Magnetic moments of GdRh2Cu2Ga8 (Fmmm)

The starting structure is that of DyCu4Al8 (C2/m), with Dy replaced by Gd, the Cu on one of its sites replaced by Rh, and Al replaced by Ga.

Method
VASP relaxed the atoms and the lattice in PBE+U, with PBE PAW potentials (Cu, Ga_d, Rh_pv, Gd), a 520 eV cutoff, Gaussian smearing of 0.1 eV, U = 6 eV on Gd f and 5×5×2 k-points along the computed cell's own vectors. The spins are collinear and spin–orbit coupling is left out, so no moment has an orbital part. An atom's moment is the part within a sphere round it, so the atoms' moments needn't add up to the cell's. In a test, a search of spin orders like the one below ended with antiparallel spins for three in four known antiferromagnets, and with parallel ones for seven in eight ferromagnets.

Computing times, on virtual CPUs of a shared Intel Xeon server
Method | k-points | Work | Runs | Total CPU time
PBE+U (VASP) | 5×5×2 | 1 cell of 26 atoms, relaxed | 9 | 60 h
A total includes any relaxation, mostly from another method's geometry, and further runs for band edges, spin states, other properties or references, whose cells and meshes can differ.

The PBE+U formation energy is against the pure elements, each relaxed by the same method, and has no fitted corrections. In a test on known compounds, such values lay typically 0.05 eV per atom from measured enthalpies, and over 0.18 in one case of ten. It doesn't show whether the crystal is stable against other compounds.

Structure
The crystal is orthorhombic (Fmmm). Its 26-atom cell in JSON:
{"lattice_angstrom": [[5.4755, 0.0, -0.0066], [2.7453, 0.0, 6.2077], [0.0, -12.359, 0.0]], "species": ["Cu", "Cu", "Cu", "Cu", "Ga", "Ga", "Ga", "Ga", "Ga", "Ga", "Ga", "Ga", "Ga", "Ga", "Ga", "Ga", "Ga", "Ga", "Ga", "Ga", "Rh", "Rh", "Rh", "Rh", "Gd", "Gd"], "fractional": [[0.0, 0.5, 0.0], [0.5, 0.5, 0.0], [0.5, 0.5, 0.5], [0.0, 0.5, 0.5], [0.3898, 0.2204, 0.1093], [0.3898, 0.2204, 0.8907], [0.3295, 0.341, 0.3243], [0.3295, 0.341, 0.6757], [0.6705, 0.659, 0.3243], [0.6705, 0.659, 0.6757], [0.6102, 0.7796, 0.1093], [0.6102, 0.7796, 0.8907], [0.8898, 0.2204, 0.6093], [0.8898, 0.2204, 0.3907], [0.8295, 0.341, 0.8243], [0.8295, 0.341, 0.1757], [0.1705, 0.659, 0.8243], [0.1705, 0.659, 0.1757], [0.1102, 0.7796, 0.6093], [0.1102, 0.7796, 0.3907], [0.25, 0.0, 0.25], [0.25, 0.0, 0.75], [0.75, 0.0, 0.75], [0.75, 0.0, 0.25], [0.0, 0.0, 0.0], [0.5, 0.0, 0.5]]}

Spin moments in μB, in the same order of atoms:
PBE+U: 0.00 0.00 0.00 0.00 0.00 0.00 0.00 0.00 0.00 0.00 0.00 0.00 0.00 0.00 0.00 0.00 0.00 0.00 0.00 0.00 0.00 0.00 0.00 0.00 6.93 −6.93

Results
Property | Method and value
Net spin moment of the 26-atom cell | PBE+U gives 0.00 μB
Formation energy | PBE+U gives −0.393 eV/atom
Volume | PBE+U gives 16.17 Å³ per atom

In PBE+U the state given has antiparallel spins that cancel, and no gap or one of under 0.1 eV. Its spins started with sizes of 7 μB on Gd. The cell was doubled to hold this order. The crystal was first relaxed from a start with parallel spins, and two other patterns of signs were then tried at that geometry. The lower lay 3 meV per atom of Gd below the first state, so it was relaxed in its turn and is the one given. The first had parallel spins, with a net moment of 14.42 μB for this cell. So small a difference leaves the true order open. The relaxation kept the symmetry of the atoms and their starting spins. Any distortions of under 0.02 Å were then averaged out. The crystal started in the space group C2/m and ended in Fmmm. That change may belong to this one state at 0 K, and need not be seen in a sample.